Relaxed structures: Sc2Si2O7

In Sc2Si2O7, a fraction x of the Si atoms was replaced by Ge. Every composition used one cell of 11 atoms with 2 of these sites, and the atoms and the lattice relaxed.

Sc2Ge2O7 (C2/m), relaxed in PBE (Quantum ESPRESSO):
{"group": "C2/m", "cell": {"a": 6.608, "b": 8.804, "c": 4.978, "beta": 102.83}, "sites": [["Ge", "4i", 0.2371, 0, 0.4015], ["O", "2c", 0, 0, 0.5], ["O", "4i", 0.0855, 0.5, 0.2705], ["O", "8j", 0.237, 0.1672, 0.2018], ["Sc", "4g", 0, 0.31, 0]]}
